Relaxed structures: Ca

Hydrostatic pressure was applied to Ca. The atoms and the lattice relaxed at each pressure.

Ca (Fm-3m), relaxed in PBE (GPAW):
{"group": "Fm-3m", "cell": {"a": 5.527}, "sites": [["Ca", "4a", 0, 0, 0]]}

Ca (Fm-3m), relaxed in SCAN (VASP):
{"group": "Fm-3m", "cell": {"a": 5.549}, "sites": [["Ca", "4a", 0, 0, 0]]}

Ca (Fm-3m), relaxed in LDA (SIESTA):
{"group": "Fm-3m", "cell": {"a": 5.32}, "sites": [["Ca", "4a", 0, 0, 0]]}

Ca (Fm-3m), at 1 GPa, relaxed in PBE (GPAW):
{"group": "Fm-3m", "cell": {"a": 5.431}, "sites": [["Ca", "4a", 0, 0, 0]]}

Ca (Fm-3m), at 1 GPa, relaxed in LDA (SIESTA):
{"group": "Fm-3m", "cell": {"a": 5.239}, "sites": [["Ca", "4a", 0, 0, 0]]}

Ca (Fm-3m), at 2 GPa, relaxed in PBE (GPAW):
{"group": "Fm-3m", "cell": {"a": 5.349}, "sites": [["Ca", "4a", 0, 0, 0]]}

Ca (Fm-3m), at 2 GPa, relaxed in LDA (SIESTA):
{"group": "Fm-3m", "cell": {"a": 5.166}, "sites": [["Ca", "4a", 0, 0, 0]]}

Ca (Fm-3m), at 4 GPa, relaxed in PBE (GPAW):
{"group": "Fm-3m", "cell": {"a": 5.213}, "sites": [["Ca", "4a", 0, 0, 0]]}

Ca (Fm-3m), at 4 GPa, relaxed in PBEsol (VASP):
{"group": "Fm-3m", "cell": {"a": 5.151}, "sites": [["Ca", "4a", 0, 0, 0]]}

Ca (Fm-3m), at 4 GPa, relaxed in SCAN (VASP):
{"group": "Fm-3m", "cell": {"a": 5.257}, "sites": [["Ca", "4a", 0, 0, 0]]}

Ca (Fm-3m), at 4 GPa, relaxed in LDA (SIESTA):
{"group": "Fm-3m", "cell": {"a": 5.047}, "sites": [["Ca", "4a", 0, 0, 0]]}
